Relaxed structures: Ga2AlBP4

In Ga2AlBP4, every P atom was replaced by As or Sb. Each began in the structure of Ga2AlBP4, and the atoms and the lattice relaxed within its symmetry.

Ga2AlBP4 (I-42m), relaxed in r2SCAN (our DFT code):
{"group": "I-42m", "cell": {"a": 5.255, "c": 10.348}, "sites": [["Al", "2b", 0, 0, 0.5], ["B", "2a", 0, 0, 0], ["Ga", "4d", 0, 0.5, 0.25], ["P", "8i", 0.2203, 0.2203, 0.1142]]}

Ga2AlBP4 (I-42m), relaxed in PBEsol (our DFT code):
{"group": "I-42m", "cell": {"a": 5.242, "c": 10.3}, "sites": [["Al", "2b", 0, 0, 0.5], ["B", "2a", 0, 0, 0], ["Ga", "4d", 0, 0.5, 0.25], ["P", "8i", 0.219, 0.219, 0.1139]]}

Ga2AlBP4 (I-42m), relaxed in r2SCAN-L (VASP):
{"group": "I-42m", "cell": {"a": 5.25, "c": 10.351}, "sites": [["Al", "2b", 0, 0, 0.5], ["B", "2a", 0, 0, 0], ["Ga", "4d", 0, 0.5, 0.25], ["P", "8i", 0.2208, 0.2208, 0.1138]]}

Ga2AlBP4 (I-42m), relaxed in PBEsol+D3 (SIESTA):
{"group": "I-42m", "cell": {"a": 5.243, "c": 10.313}, "sites": [["Al", "2b", 0, 0, 0.5], ["B", "2a", 0, 0, 0], ["Ga", "4d", 0, 0.5, 0.25], ["P", "8i", 0.22, 0.22, 0.1139]]}

Ga2AlBAs4 (I-42m), relaxed in PBEsol (our DFT code):
{"group": "I-42m", "cell": {"a": 5.464, "c": 10.759}, "sites": [["Al", "2b", 0, 0, 0.5], ["As", "8i", 0.221, 0.221, 0.1145], ["B", "2a", 0, 0, 0], ["Ga", "4d", 0, 0.5, 0.25]]}

Ga2AlBAs4 (I-42m), relaxed in PBEsol+D3 (SIESTA):
{"group": "I-42m", "cell": {"a": 5.473, "c": 10.787}, "sites": [["Al", "2b", 0, 0, 0.5], ["As", "8i", 0.2218, 0.2218, 0.1145], ["B", "2a", 0, 0, 0], ["Ga", "4d", 0, 0.5, 0.25]]}

Ga2AlBSb4 (I-42m), relaxed in PBEsol (our DFT code):
{"group": "I-42m", "cell": {"a": 5.922, "c": 11.677}, "sites": [["Al", "2b", 0, 0, 0.5], ["B", "2a", 0, 0, 0], ["Ga", "4d", 0, 0.5, 0.25], ["Sb", "8i", 0.2221, 0.2221, 0.1159]]}

Ga2AlBSb4 (I-42m), relaxed in r2SCAN-L (VASP):
{"group": "I-42m", "cell": {"a": 5.943, "c": 11.766}, "sites": [["Al", "2b", 0, 0, 0.5], ["B", "2a", 0, 0, 0], ["Ga", "4d", 0, 0.5, 0.25], ["Sb", "8i", 0.2237, 0.2237, 0.116]]}

Ga2AlBSb4 (I-42m), relaxed in PBEsol+D3 (SIESTA):
{"group": "I-42m", "cell": {"a": 5.925, "c": 11.693}, "sites": [["Al", "2b", 0, 0, 0.5], ["B", "2a", 0, 0, 0], ["Ga", "4d", 0, 0.5, 0.25], ["Sb", "8i", 0.2229, 0.2229, 0.116]]}

Ga2AlBAs4 (I-42m), held on the lattice of Ga2AlBP4, relaxed in r2SCAN (our DFT code):
{"group": "I-42m", "cell": {"a": 5.255, "c": 10.348}, "sites": [["Al", "2b", 0, 0, 0.5], ["As", "8i", 0.2222, 0.2222, 0.1146], ["B", "2a", 0, 0, 0], ["Ga", "4d", 0, 0.5, 0.25]]}

Ga2AlBAs4 (I-42m), held on the lattice of Ga2AlBP4, relaxed in PBEsol (our DFT code):
{"group": "I-42m", "cell": {"a": 5.242, "c": 10.3}, "sites": [["Al", "2b", 0, 0, 0.5], ["As", "8i", 0.2211, 0.2211, 0.1143], ["B", "2a", 0, 0, 0], ["Ga", "4d", 0, 0.5, 0.25]]}

Ga2AlBAs4 (I-42m), held on the lattice of Ga2AlBP4, relaxed in PBEsol+D3 (SIESTA):
{"group": "I-42m", "cell": {"a": 5.243, "c": 10.313}, "sites": [["Al", "2b", 0, 0, 0.5], ["As", "8i", 0.2217, 0.2217, 0.1141], ["B", "2a", 0, 0, 0], ["Ga", "4d", 0, 0.5, 0.25]]}
